Relaxed structures: Pb4CdS3Se2

In Pb4CdS3Se2, every Cd atom was replaced by Zn or Hg. Each began in the structure of Pb4CdS3Se2, and the atoms and the lattice relaxed within its symmetry.

Pb4CdS3Se2 (I4mm), relaxed in rev-vdW-DF2 (VASP):
{"group": "I4mm", "cell": {"a": 4.226, "c": 29.653}, "sites": [["Cd", "2a", 0, 0, 0.397], ["Pb", "2a", 0, 0, 0.2007], ["Pb", "2a", 0, 0, 0.6011], ["Pb", "2a", 0, 0, 0.8014], ["Pb", "2a", 0, 0, 0.9996], ["S", "2a", 0, 0, 0.103], ["S", "2a", 0, 0, 0.306], ["S", "2a", 0, 0, 0.6986], ["Se", "2a", 0, 0, 0.4927], ["Se", "2a", 0, 0, 0.8999]]}

Pb4CdS3Se2 (I4mm), relaxed in LDA (CP2K):
{"group": "I4mm", "cell": {"a": 4.119, "c": 28.967}, "sites": [["Cd", "2a", 0, 0, 0.3972], ["Pb", "2a", 0, 0, 0.2004], ["Pb", "2a", 0, 0, 0.6013], ["Pb", "2a", 0, 0, 0.8008], ["Pb", "2a", 0, 0, 0.9998], ["S", "2a", 0, 0, 0.1024], ["S", "2a", 0, 0, 0.305], ["S", "2a", 0, 0, 0.6991], ["Se", "2a", 0, 0, 0.494], ["Se", "2a", 0, 0, 0.8999]]}

Pb4ZnS3Se2 (I4mm), unstable to distortion according to a learned potential, relaxed in LDA (CP2K):
{"group": "I4mm", "cell": {"a": 4.098, "c": 28.602}, "sites": [["Pb", "2a", 0, 0, 0.2011], ["Pb", "2a", 0, 0, 0.6003], ["Pb", "2a", 0, 0, 0.8036], ["Pb", "2a", 0, 0, 0.998], ["S", "2a", 0, 0, 0.1045], ["S", "2a", 0, 0, 0.3137], ["S", "2a", 0, 0, 0.6969], ["Se", "2a", 0, 0, 0.4853], ["Se", "2a", 0, 0, 0.8999], ["Zn", "2a", 0, 0, 0.3966]]}

Pb4HgS3Se2 (I4mm), unstable to distortion according to a learned potential, relaxed in PBEsol (our DFT code):
{"group": "I4mm", "cell": {"a": 4.182, "c": 29.394}, "sites": [["Hg", "2a", 0, 0, 0.3969], ["Pb", "2a", 0, 0, 0.2008], ["Pb", "2a", 0, 0, 0.6013], ["Pb", "2a", 0, 0, 0.801], ["Pb", "2a", 0, 0, 0.9999], ["S", "2a", 0, 0, 0.1024], ["S", "2a", 0, 0, 0.3038], ["S", "2a", 0, 0, 0.6992], ["Se", "2a", 0, 0, 0.4946], ["Se", "2a", 0, 0, 0.9]]}

Pb4HgS3Se2 (I4mm), unstable to distortion according to a learned potential, relaxed in rev-vdW-DF2 (VASP):
{"group": "I4mm", "cell": {"a": 4.212, "c": 29.954}, "sites": [["Hg", "2a", 0, 0, 0.3968], ["Pb", "2a", 0, 0, 0.0008], ["Pb", "2a", 0, 0, 0.201], ["Pb", "2a", 0, 0, 0.6018], ["Pb", "2a", 0, 0, 0.8], ["S", "2a", 0, 0, 0.1009], ["S", "2a", 0, 0, 0.3], ["S", "2a", 0, 0, 0.7004], ["Se", "2a", 0, 0, 0.4985], ["Se", "2a", 0, 0, 0.9]]}

Pb4HgS3Se2 (I4mm), unstable to distortion according to a learned potential, relaxed in HSE06 (our DFT code):
{"group": "I4mm", "cell": {"a": 4.246, "c": 29.692}, "sites": [["Hg", "2a", 0, 0, 0.3971], ["Pb", "2a", 0, 0, 0.1996], ["Pb", "2a", 0, 0, 0.6022], ["Pb", "2a", 0, 0, 0.8029], ["Pb", "2a", 0, 0, 0.9978], ["S", "2a", 0, 0, 0.1041], ["S", "2a", 0, 0, 0.3071], ["S", "2a", 0, 0, 0.6977], ["Se", "2a", 0, 0, 0.4917], ["Se", "2a", 0, 0, 0.8999]]}

Pb4HgS3Se2 (I4mm), unstable to distortion according to a learned potential, relaxed in LDA (CP2K):
{"group": "I4mm", "cell": {"a": 4.1, "c": 29.241}, "sites": [["Hg", "2a", 0, 0, 0.3968], ["Pb", "2a", 0, 0, 0.001], ["Pb", "2a", 0, 0, 0.201], ["Pb", "2a", 0, 0, 0.6015], ["Pb", "2a", 0, 0, 0.7996], ["S", "2a", 0, 0, 0.1005], ["S", "2a", 0, 0, 0.2996], ["S", "2a", 0, 0, 0.7009], ["Se", "2a", 0, 0, 0.4993], ["Se", "2a", 0, 0, 0.9]]}

Pb4ZnS3Se2 (I4mm), held on the lattice of Pb4CdS3Se2, relaxed in HSE06 (our DFT code):
{"group": "I4mm", "cell": {"a": 4.234, "c": 29.738}, "sites": [["Pb", "2a", 0, 0, 0.1988], ["Pb", "2a", 0, 0, 0.6024], ["Pb", "2a", 0, 0, 0.8075], ["Pb", "2a", 0, 0, 0.9941], ["S", "2a", 0, 0, 0.1067], ["S", "2a", 0, 0, 0.3176], ["S", "2a", 0, 0, 0.6945], ["Se", "2a", 0, 0, 0.4815], ["Se", "2a", 0, 0, 0.8999], ["Zn", "2a", 0, 0, 0.397]]}

Pb4ZnS3Se2 (I4mm), held on the lattice of Pb4CdS3Se2, relaxed in LDA (CP2K):
{"group": "I4mm", "cell": {"a": 4.118, "c": 28.965}, "sites": [["Pb", "2a", 0, 0, 0.2002], ["Pb", "2a", 0, 0, 0.601], ["Pb", "2a", 0, 0, 0.8045], ["Pb", "2a", 0, 0, 0.9972], ["S", "2a", 0, 0, 0.1049], ["S", "2a", 0, 0, 0.3148], ["S", "2a", 0, 0, 0.6964], ["Se", "2a", 0, 0, 0.4844], ["Se", "2a", 0, 0, 0.8999], ["Zn", "2a", 0, 0, 0.3967]]}
